Computed properties of Hf2VC2 (R-3m)

Hf2VC2 was built from Ta2VC2 (R-3m) by replacing Ta by Hf.

How was it computed?
Our DFT code relaxed the cell in r2SCAN, with our DFT code's soft PAW datasets, plane waves to 500 eV, Gaussian smearing of 0.1 eV. A copy was also relaxed with the hybrid HSE06 (our DFT code).

Computing times, on virtual CPUs of a shared AMD EPYC server
Method | k-points | One run
r2SCAN (our DFT code) | 13×13×13 | 63 s on 1 CPU
MS1 (VASP) | 13×13×13 | not given
r2SCAN+D3(BJ) (our DFT code) | 13×13×13 | 49 s on 1 CPU
HSE06 (our DFT code) | 11×11×11 | 47 s on 8 CPUs
PBEsol+DMFT (w2dynamics) | 12×12×12 | not given
One run is the wall time to compute the 5-atom cell from scratch, at fixed geometry with those k-points, plus any analysis of its bands, orbitals and charges, which differs between methods. DMFT's k-points and times are for primitive cells, which can have fewer atoms, and one run covers its bands and all the iterations of its loop.

The formation energy's elemental references include diamond-cubic C. The plasma energy is the unscreened one, from the bands' slopes on the Fermi surface, which was sampled on a fine grid of its own, and not on the k-mesh. It is not the plasmon's energy, which is shifted by transitions between bands. Among metals that have been measured, Drude fits to optical data mostly come within 10% of such values for simple and noble metals. They are up to about 40% lower for transition metals and their compounds, and lower still for strongly correlated ones. The mean over directions is a root mean square. Spin-orbit coupling can matter with Hf: in tests on metals with 5d elements, it lowered the plasma energy by 5% typically and 17% at most. The product ρλ of resistivity and mean free path follows from the Fermi surface alone, which was sampled on a fine grid of its own, and not on the k-mesh. It assumes one mean free path λ for all electrons, and gives neither ρ nor λ by itself. The smaller it is, the less resistivity a thin film's or wire's surfaces add. As a guide to real films it is rough: among metals that have been measured, fits to resistivity against thickness match it for some, and are larger for most, at times tenfold. The mean over directions is a harmonic one, and can be far from the value in any one direction: here the values in the basal plane and along c differ by a factor of up to 1.6. Spin-orbit coupling can matter with Hf: in tests on W and Pt, it raised ρλ by 10 to 25%. HSE06 tends to make a metal's bands too wide and its moments too large, so a GGA is often nearer to measurement.

Where are the atoms?
The crystal is trigonal (R-3m). Its primitive cell in POSCAR format:
Hf2VC2
1.0
-3.184 0 0
1.592 -2.7574 0
1.592 0.9191 7.5429
C V Hf
2 1 2
Direct
0.7693 0.3847 0.154
0.2307 0.6153 0.846
0 0 0
0.4573 0.2287 0.686
0.5427 0.7713 0.314

What does the calculation predict?
Property | r2SCAN | HSE06
Formation energy (eV/atom) | −0.690 | −0.648
Volume per atom (Å³) | 13.24 | 13.19
Drude plasma energy (mean over directions), in eV | 3.95 | n/a
Resistivity times mean free path, ρλ (mean over directions), in 10⁻¹⁶ Ω m² | 11.8 | n/a

It has no band gap in r2SCAN, and the states at the Fermi level are mainly Hf d and V d. It has none in HSE06 either. Dynamical mean-field theory (PBEsol+DMFT in w2dynamics; U = 4.9 eV and J = 0.64 eV on V d) describes the paramagnet at 600 K. Such results depend on U and J. The paramagnet is a Fermi liquid. It has a mass enhancement of 1.1 and no large unscreened d moment.

What is known of its stability?
At 0 K, PBEsol in our DFT code finds an imaginary vibration in a supercell of 625 atoms, which may only come from too few k-points.